Computed properties of Hg2Ge2Sb3P (C2)

This crystal was derived from ZnGeP2 (I-42d) by replacing 75% of the P by Sb in an ordered pattern, then replacing Zn by Hg.

How was it computed?
r2SCAN: meta-GGA DFT (our DFT code), gave the structure
MACE-MPA-0: machine-learned potential, relaxed for itself

Computing times, on virtual CPUs of a shared AMD EPYC server
Method | k-points | One run
r2SCAN (our DFT code) | 8×8×8 | 2.7 min on 2 CPUs
r2SCAN (VASP) | 8×8×8 | not given
rSCAN (VASP) | 8×8×8 | not given
r2SCAN-L (VASP) | 8×8×8 | not given
HSE06 (our DFT code) | 8×8×8 | 1.9 min on 16 CPUs
MACE-MPA-0 | n/a | under 1 s on 1 CPU
One run is the wall time to compute the 8-atom cell from scratch, at fixed geometry with those k-points, plus any analysis of its bands, orbitals and charges, which differs between methods.

The formation energy's elemental references include orthorhombic P. The density of states is a broadened average over interpolated bands, and can be 20% or more from the value at the Fermi level itself.

What does the calculation predict?
Property | Method and value
Formation energy (eV/atom) | r2SCAN gives 0.074, MACE-MPA-0 gives 0.109
Volume per atom (Å³) | r2SCAN gives 28.98, MACE-MPA-0 gives 29.93
Density of states at E_F (states/eV per atom) | r2SCAN gives 0.02

It has no band gap in r2SCAN.

What is known of its stability?
At 0 K, MACE-MPA-0 finds a vibration that is very soft or unstable. In r2SCAN it is unstable against its elements.

Where are the atoms?
data_Hg2Ge2Sb3P
_symmetry_space_group_name_H-M 'C2'
_symmetry_Int_Tables_number 5
_cell_length_a 13.366
_cell_length_b 6.245
_cell_length_c 6.186
_cell_angle_alpha 90
_cell_angle_beta 116.09
_cell_angle_gamma 90
loop_
_atom_site_label
_atom_site_fract_x
_atom_site_fract_y
_atom_site_fract_z
Sb1 0.2507 0.1339 0.736
Sb2 0 0.1469 0
P1 0 0.5957 0.5
Hg1 0.384 0.353 0.1624
Ge1 0.1188 0.3919 0.3838